Tetragonal Cd2PbO4 from first principles

This crystal was modelled from Ba2PbO4 (I4/mmm) by replacing Ba by Cd.

How was it computed?
GPAW relaxed the cell in PBE, with GPAW's PBE PAW data sets, plane waves to 800 eV, Gaussian smearing of 0.1 eV. A copy was also relaxed with the machine-learned potential SevenNet-l3i5.

Computing times, on virtual CPUs of a shared server
Method | k-points | One run
PBE (GPAW) | 11×11×11 | 4.3 min on 8 CPUs
MS2 (VASP) | 11×11×11 | not given
SevenNet-l3i5 | n/a | under 1 s on 1 CPU
One run is the wall time to compute the 7-atom cell from scratch, at fixed geometry with those k-points, plus any analysis of its bands, orbitals and charges, which differs between methods.

A machine-learned potential finds that this structure, once disturbed, distorts and gains at least 351 meV per atom. The density of states is a broadened average over interpolated bands, and can be 20% or more from the value at the Fermi level itself.

What does the calculation predict?
Property | Method and value
Formation energy (eV/atom) | PBE gives −0.602, SevenNet-l3i5 gives −0.626
Volume per atom (Å³) | PBE gives 15.25, SevenNet-l3i5 gives 15.42
Density of states within 0.4 eV of E_F (states/eV per atom) | PBE gives 0.08

It has no band gap in PBE, and the states at the Fermi level are mainly O p.

What is known of its stability?
At 0 K, SevenNet-l3i5 finds it unstable, with imaginary vibration at the zone centre (down to 220i cm⁻¹).

Where are the atoms?
The crystal is tetragonal (I4/mmm). Its primitive cell in extended XYZ format, in Å:
7
Lattice="-2.1424 2.1424 5.8132 2.1424 -2.1424 5.8132 2.1424 2.1424 -5.8132" pbc="T T T"
O 0 2.142 0
O 2.142 0 0
O 0 0 9.529
O 0 0 2.097
Cd 0 0 4.164
Cd 0 0 7.462
Pb 0 0 0